Relaxed structures: NaCoO2

Films of NaCoO2 with (11-20) faces were cut to different thicknesses. Each has the bulk's composition, and bare surfaces. Indices refer to the conventional cell of the ordered crystal (P63/mmc). The in-plane lattice was held at the bulk's, and all atoms relaxed.

NaCoO2 (P63/mmc), relaxed in PBE (GPAW):
{"group": "P6_3/mmc", "cell": {"a": 2.928, "c": 10.486}, "sites": [["Co", "2a", 0, 0, 0], ["Na", "2d", "1/3", "2/3", 0.75], ["O", "4f", "1/3", "2/3", 0.0937]]}

The (11-20) surface of NaCoO2 (P63/mmc), 4.4 Å film, relaxed in PBE (GPAW):
24
Lattice="10.4859 0 0 0 5.0721 0 0 0 15.9284" pbc="T T F"
Na 2.621 0.463 6.152
Na 7.864 4.609 6.152
O 6.164 0.995 6.581
O 9.564 0.995 6.581
O 0.921 4.077 6.581
O 4.321 4.077 6.581
Co 0 2.536 6.761
Co 5.243 2.536 6.761
Co 0 0 7.964
Co 5.243 0 7.964
O 1.119 1.546 7.964
O 4.123 1.546 7.964
Na 7.864 1.802 7.964
Na 2.621 3.271 7.964
O 6.362 3.526 7.964
O 9.366 3.526 7.964
Co 0 2.536 9.167
Co 5.243 2.536 9.167
O 6.164 0.995 9.348
O 9.564 0.995 9.348
O 0.921 4.077 9.348
O 4.321 4.077 9.348
Na 2.621 0.463 9.776
Na 7.864 4.609 9.776

The (11-20) surface of NaCoO2 (P63/mmc), 5.9 Å film, relaxed in PBE (GPAW):
32
Lattice="10.4859 0 0 0 5.0721 0 0 0 17.3926" pbc="T T F"
Na 2.621 0.465 6.096
Na 7.864 4.607 6.096
O 6.18 0.97 6.569
O 9.549 0.97 6.569
O 0.937 4.102 6.569
O 4.306 4.102 6.569
Co 0 2.536 6.721
Co 5.243 2.536 6.721
Co 0 0 7.919
Co 5.243 0 7.919
O 1.02 1.594 7.943
O 4.223 1.594 7.943
Na 7.864 1.806 7.909
Na 2.621 3.266 7.909
O 6.263 3.478 7.943
O 9.466 3.478 7.943
O 6.263 0.942 9.45
O 9.466 0.942 9.45
O 1.02 4.13 9.45
O 4.223 4.13 9.45
Na 2.621 0.73 9.483
Co 0 2.536 9.473
Co 5.243 2.536 9.473
Na 7.864 4.342 9.483
Co 0 0 10.672
Co 5.243 0 10.672
O 0.937 1.566 10.824
O 4.306 1.566 10.824
O 6.18 3.506 10.824
O 9.549 3.506 10.824
Na 7.864 2.071 11.297
Na 2.621 3.002 11.297

The (11-20) surface of NaCoO2 (P63/mmc), 7.3 Å film, relaxed in PBE (GPAW):
40
Lattice="10.4859 0 0 0 5.0721 0 0 0 18.8569" pbc="T T F"
Na 2.621 0.424 6.011
Na 7.864 4.648 6.011
O 6.17 0.96 6.556
O 9.559 0.96 6.556
O 0.927 4.112 6.556
O 4.316 4.112 6.556
Co 0 2.536 6.699
Co 5.243 2.536 6.699
Co 0 0 7.939
Co 5.243 0 7.939
Na 7.864 1.769 7.885
Na 2.621 3.303 7.885
O 0.994 1.624 7.982
O 4.249 1.624 7.982
O 6.237 3.448 7.982
O 9.491 3.448 7.982
Na 2.621 0.74 9.428
O 6.227 0.879 9.428
O 9.502 0.879 9.428
Co 0 2.536 9.428
Co 5.243 2.536 9.428
O 0.984 4.193 9.428
O 4.259 4.193 9.428
Na 7.864 4.332 9.428
Co 0 0 10.918
Co 5.243 0 10.918
O 0.994 1.624 10.875
O 4.249 1.624 10.875
O 6.237 3.448 10.875
O 9.491 3.448 10.875
Na 7.864 1.769 10.972
Na 2.621 3.303 10.972
Co 0 2.536 12.157
Co 5.243 2.536 12.157
O 6.17 0.96 12.301
O 9.559 0.96 12.301
O 0.927 4.112 12.301
O 4.316 4.112 12.301
Na 2.621 0.424 12.846
Na 7.864 4.648 12.846
